Computed properties of CrMnO4 (Cmmm)

The starting structure is that of MnO2 (P4_2/mnm), with half of the Mn replaced by Cr in one ordered arrangement.

VASP relaxed the cell in PBEsol, with PBE PAW potentials (O, Cr_pv, Mn_pv), a 520 eV cutoff, Gaussian smearing of 0.1 eV. That geometry also served for r2SCAN (VASP). A copy was also relaxed with the machine-learned potential PET-OMat-S.

Computing times, on virtual CPUs of a shared server
Method | k-points | One run
PBEsol (VASP) | 9×9×13 | 2.3 min on 2 CPUs
r2SCAN (VASP) | 9×9×13 | 5.4 min on 2 CPUs
PET-OMat-S | n/a | under 1 s on 1 CPU
One run is the wall time to compute the 6-atom cell from scratch, at fixed geometry with those k-points, plus any analysis of its bands, orbitals and charges, which differs between methods.

The density of states is a broadened average over interpolated bands, and can be 20% or more from the value at the Fermi level itself. PBEsol often misses the gap of magnetic compounds like this one. The formation energy's elemental references include antiferromagnetic fcc Mn. Bulk CrMnO4 was computed with one antiparallel order, which can lower its symmetry. At its relaxed geometry under PBEsol, the parallel order ends about 40 meV per magnetic atom higher, and no other order was tried.

The crystal is orthorhombic (Cmmm). Its primitive cell in extended XYZ format, in Å:
6
Lattice="3.1059 3.1031 0 -3.1059 3.1031 0 0 0 2.8522" pbc="T T T"
O 0 1.884 0
O -1.889 3.103 1.426
O 0 4.323 0
O 1.889 3.103 1.426
Cr 0 3.103 1.426
Mn 0 0 0

Property | Method and value
Formation energy (eV/atom) | PBEsol gives −1.875
Spin moment per atom (μB) | PBEsol gives 0.15, r2SCAN gives 0.17
Volume per atom (Å³) | PBEsol gives 9.16, PET-OMat-S gives 9.81
Density of states at E_F (states/eV per atom) | PBEsol gives 0.35, r2SCAN gives 0.20

It has no band gap in PBEsol, and the states at the Fermi level are mainly Cr d and O p.

At 0 K, PET-OMat-S finds it unstable against strain.